Relaxed structures: Mn4Al11

In Mn4Al11, one Mn atom in 8 (site 1 of 2) was replaced by Cr, Co or Mo. All runs used one cell of 30 atoms, in which the atoms and the lattice relaxed.

Mn4Al11 (P-1), spin-polarized, relaxed in r2SCAN (VASP) (doubtful):
{"group": "P-1", "cell": {"a": 5.006, "b": 5.091, "c": 8.914, "alpha": 73.79, "beta": 87.9, "gamma": 78.85}, "sites": [["Al", "1a", 0, 0, 0], ["Al", "2i", 0.0594, 0.8535, 0.3116], ["Al", "2i", 0.1433, 0.3005, 0.3842], ["Al", "2i", 0.1496, 0.545, 0.8734], ["Al", "2i", 0.412, 0.3404, 0.6293], ["Al", "2i", 0.4695, 0.1039, 0.1242], ["Mn", "2i", 0.3404, 0.8559, 0.6025], ["Mn", "2i", 0.342, 0.6013, 0.135]]}

Co substituting for Mn (site 1 of 2) in Mn4Al11 (P-1), 1 in 8, spin-polarized, relaxed in PBE (VASP):
30
Lattice="-4.1272 4.9237 0.1 -5.9482 -4.9516 0.101 -0.7685 -2.6349 8.4412" pbc="T T T"
Al -5.947 -4.942 0.112
Al -5.032 -0.022 0.104
Al -2.436 0.816 1.097
Al -6.283 -2.346 1.21
Mn -3.669 -1.633 1.203
Al -7.481 0.794 1.177
Al -5.368 2.599 1.173
Mn -8.737 -1.639 1.302
Al -5.814 -5.105 2.858
Al -4.917 -0.195 2.879
Al -4.621 -2.822 3.184
Al -2.437 -0.738 3.194
Al -3.7 2.124 3.185
Al -7.492 -0.775 3.306
Mn -7.173 -3.276 3.504
Co -6.266 1.669 3.483
Mn -4.555 -4.306 5.136
Mn -3.704 0.609 5.109
Al -8.402 -1.908 5.444
Al -3.381 -1.895 5.354
Al -7.13 -4.78 5.459
Al -6.219 0.158 5.452
Al -5.933 -2.483 5.789
Al -4.997 2.461 5.834
Mn -2.126 -1.033 7.348
Al -5.468 -5.249 7.435
Al -3.37 -3.47 7.436
Al -4.568 -0.321 7.428
Al -8.412 -3.486 7.537
Mn -7.161 -1.05 7.461

Mo substituting for Mn (site 1 of 2) in Mn4Al11 (P-1), 1 in 8, spin-polarized, relaxed in PBE (VASP):
30
Lattice="-4.1409 5.0182 0.083 -5.9381 -5.0207 0.0649 -0.7163 -2.6696 8.5096" pbc="T T T"
Al -5.937 -5.013 0.078
Al -5.04 0.009 0.073
Al -6.287 -2.368 1.127
Al -2.445 0.846 1.084
Al -5.38 2.662 1.148
Mn -8.703 -1.635 1.229
Mn -3.687 -1.631 1.173
Al -7.506 0.835 1.183
Al -5.758 -5.156 2.82
Al -4.839 -0.142 2.78
Al -4.74 -2.743 3.199
Al -2.395 -0.72 3.196
Al -3.725 2.244 3.165
Al -7.416 -0.834 3.258
Mn -7.227 -3.359 3.534
Mo -6.327 1.69 3.543
Mn -4.468 -4.365 5.134
Mn -3.553 0.7 5.148
Al -3.384 -1.825 5.396
Al -7.022 -4.961 5.454
Al -8.419 -1.882 5.458
Al -6.098 0.026 5.492
Al -5.949 -2.59 5.853
Al -5.065 2.443 5.875
Mn -2.07 -1.02 7.417
Al -5.409 -5.315 7.505
Al -8.34 -3.502 7.547
Al -3.306 -3.509 7.468
Mn -7.119 -1.034 7.473
Al -4.496 -0.284 7.528
